Relaxed structures: MgNi2In

Biaxial strain was applied to MgNi2In in the (001) plane. Positive strain is tensile. The atoms and the rest of the lattice relaxed, so that the only stress is the imposed one.

MgNi2In (Fm-3m), -1.5% biaxial strain in the (001) plane, relaxed in PBE (Quantum ESPRESSO):
{"group": "I4/mmm", "cell": {"a": 4.31, "c": 6.341}, "sites": [["In", "2a", 0, 0, 0], ["Mg", "2b", 0, 0, 0.5], ["Ni", "4d", 0, 0.5, 0.25]]}

MgNi2In (Fm-3m), -0.75% biaxial strain in the (001) plane, relaxed in PBE (Quantum ESPRESSO):
{"group": "I4/mmm", "cell": {"a": 4.343, "c": 6.26}, "sites": [["In", "2a", 0, 0, 0], ["Mg", "2b", 0, 0, 0.5], ["Ni", "4d", 0, 0.5, 0.25]]}

MgNi2In (Fm-3m), +0.75% biaxial strain in the (001) plane, relaxed in PBE (Quantum ESPRESSO):
{"group": "I4/mmm", "cell": {"a": 4.408, "c": 6.113}, "sites": [["In", "2a", 0, 0, 0], ["Mg", "2b", 0, 0, 0.5], ["Ni", "4d", 0, 0.5, 0.25]]}

MgNi2In (Fm-3m), +1.5% biaxial strain in the (001) plane, relaxed in PBE (Quantum ESPRESSO):
{"group": "I4/mmm", "cell": {"a": 4.441, "c": 6.045}, "sites": [["In", "2a", 0, 0, 0], ["Mg", "2b", 0, 0, 0.5], ["Ni", "4d", 0, 0.5, 0.25]]}

MgNi2In (Fm-3m), +1.5% biaxial strain in the (001) plane, other dimensions held, relaxed in PBE (Quantum ESPRESSO):
{"group": "I4/mmm", "cell": {"a": 4.441, "c": 6.188}, "sites": [["In", "2a", 0, 0, 0], ["Mg", "2b", 0, 0, 0.5], ["Ni", "4d", 0, 0.5, 0.25]]}
